Trigonal Cr2SSe2 from first principles

Cr2SSe2 was modelled from Mn2SSe2 (R-3m) by replacing Mn by Cr.

rev-vdW-DF2: plane-wave DFT (VASP), gave the structure
r2SCAN+rVV10: meta-GGA DFT (VASP), at the rev-vdW-DF2 geometry
r2SCAN-L: meta-GGA DFT (VASP), at the rev-vdW-DF2 geometry

Computing times, on virtual CPUs of a shared Intel Xeon server
Method | k-points | One run
rev-vdW-DF2 (VASP) | 12×12×12 | not given
r2SCAN+rVV10 (VASP) | 12×12×12 | not given
r2SCAN-L (VASP) | 12×12×12 | not given
HSE06 (VASP) | 7×7×7 | not given
PBEsol+DMFT (w2dynamics) | 12×12×12 | 7.2 min on 8 CPUs
One run is the wall time to compute the 5-atom cell from scratch, at fixed geometry with those k-points, plus any analysis of its bands, orbitals and charges, which differs between methods. DMFT's k-points and times are for primitive cells, which can have fewer atoms, and one run covers its bands and all the iterations of its loop.

The formation energy's elemental references include the S8 molecule. r2SCAN-L is an orbital-free form of r2SCAN, which takes the density's Laplacian in place of the kinetic energy density. r2SCAN-L typically makes a semiconductor's gap 0.8 eV too narrow. Bulk Cr2SSe2 was computed with parallel spins. At its relaxed geometry under rev-vdW-DF2, one antiparallel start ends about 60 meV per magnetic atom higher, and no other order was tried.

The crystal is trigonal (R-3m). Its primitive cell in POSCAR format:
Cr2SSe2
1.0
1.7587 3.0462 0
-1.7587 3.0462 0
0 -2.0308 8.7552
S Cr Se
1 2 2
Direct
0 0 0
0.3911 0.3911 0.1733
0.6089 0.6089 0.8267
0.2232 0.2232 0.6697
0.7768 0.7768 0.3303

Cr has 3 S at 2.53 and 3 Se at 2.45 Å.

Band gap (eV): rev-vdW-DF2 gives 0.00, r2SCAN+rVV10 gives 0.24, r2SCAN-L gives 0.33
Formation energy (eV/atom): rev-vdW-DF2 gives −0.538
Spin moment per atom (μB): rev-vdW-DF2 gives 1.20, r2SCAN+rVV10 gives 1.20, r2SCAN-L gives 1.20
Volume per atom (Å³): rev-vdW-DF2 gives 18.76
Harmonic-mean electron mass (m_e): r2SCAN-L gives 0.407
Harmonic-mean hole mass (m_e): r2SCAN-L gives 0.53

It has no band gap in rev-vdW-DF2. Dynamical mean-field theory (PBEsol+DMFT in w2dynamics; U = 4.5 eV and J = 0.7 eV on Cr d; a static U of 3 eV on S p and 3 eV on Se p) describes the paramagnet at 600 K. Such results depend on U and J, and a gap is typically 0.6 eV off. The paramagnet is an insulator, whose states are 57% Cr d just below the gap and 68% just above. It has a gap of about 0.5 eV and unscreened d moments of up to 3.2 μB.